Hexagonal Tm3Co8Sn4 from first principles

The starting structure is Materials Project mp-1208089.

Method
VASP relaxed the atoms and the lattice in PBE, with PBE PAW potentials (Co, Sn_d, Tm_3), a 520 eV cutoff, Gaussian smearing of 0.1 eV and 4×4×4 k-points along the computed cell's own vectors. The spins are collinear and spin–orbit coupling is left out, so no moment has an orbital part. An atom's moment is the part within a sphere round it, so the atoms' moments needn't add up to the cell's. In a test, such moments on V to Ni lay typically 0.2 to 0.4 μB from measured ordered moments.

Computing times, on virtual CPUs of a shared server
Method | k-points | Work | Runs | Total CPU time
PBE (VASP) | 4×4×4 | 1 cell of 30 atoms, relaxed | 4 | 13 h
A total includes any relaxation, mostly from another method's geometry, and further runs for band edges, spin states, other properties or references, whose cells and meshes can differ.

The 4f electrons of Tm are frozen in the core, as in Tm³⁺, so no computed moment includes theirs. By Hund's rules the free ion has 7 μB, from spin and orbit together, and a crystal's field can lower that. The PBE formation energy is against the pure elements, each relaxed by the same method, and has no fitted corrections. In a test on known compounds, such values lay typically 0.05 eV per atom from measured enthalpies, and over 0.18 in one case of ten. It doesn't show whether the crystal is stable against other compounds.

Structure
The crystal is hexagonal (P63mc). Its 30-atom cell in JSON:
{"lattice_angstrom": [[8.8513, 0.0, 0.0], [-4.4257, 7.6655, 0.0], [0.0, 0.0, 7.3981]], "species": ["Co", "Co", "Co", "Co", "Co", "Co", "Co", "Co", "Co", "Co", "Co", "Co", "Co", "Co", "Co", "Co", "Sn", "Sn", "Sn", "Sn", "Sn", "Sn", "Sn", "Sn", "Tm", "Tm", "Tm", "Tm", "Tm", "Tm"], "fractional": [[0.3333, 0.6667, 0.4367], [0.6667, 0.3333, 0.9367], [0.9012, 0.0988, 0.2387], [0.9012, 0.8025, 0.2387], [0.0988, 0.9012, 0.7387], [0.1975, 0.0988, 0.2387], [0.0988, 0.1975, 0.7387], [0.8025, 0.9012, 0.7387], [0.1601, 0.8399, 0.0463], [0.1601, 0.3202, 0.0463], [0.8399, 0.1601, 0.5463], [0.6798, 0.8399, 0.0463], [0.8399, 0.6798, 0.5463], [0.3202, 0.1601, 0.5463], [0.0, 0.0, 0.9936], [0.0, 0.0, 0.4936], [0.3333, 0.6667, 0.052], [0.6667, 0.3333, 0.552], [0.1719, 0.8281, 0.4176], [0.1719, 0.3437, 0.4176], [0.8281, 0.1719, 0.9176], [0.6563, 0.8281, 0.4176], [0.8281, 0.6563, 0.9176], [0.3437, 0.1719, 0.9176], [0.5306, 0.4694, 0.2149], [0.5306, 0.0612, 0.2149], [0.4694, 0.5306, 0.7149], [0.9388, 0.4694, 0.2149], [0.4694, 0.9388, 0.7149], [0.0612, 0.5306, 0.7149]]}

Spin moments in μB, without the 4f electrons of Tm, in the same order of atoms:
PBE: −0.30 −0.30 1.22 1.22 1.22 1.22 1.22 1.22 1.00 1.00 1.00 1.00 1.00 1.00 1.34 1.34 −0.02 −0.02 −0.02 −0.02 −0.02 −0.02 −0.02 −0.02 −0.10 −0.10 −0.10 −0.10 −0.10 −0.10

Results
Net spin moment of the 30-atom cell, without the 4f electrons of Tm: PBE gives 14.24 μB
Formation energy: PBE gives −0.294 eV/atom
Volume: PBE gives 16.73 Å³ per atom

In PBE the state given has antiparallel spins that don't cancel, and no gap or one of under 0.1 eV. Its spins started with sizes of 2.5 μB on Co. The crystal was first relaxed from a start with parallel spins, and two other patterns of signs were then tried at that geometry. Both ended with much the same moments as the first. An order that wasn't tried may lie lower. The relaxation kept the symmetry of the atoms and their starting spins. Any distortions of under 0.02 Å were then averaged out.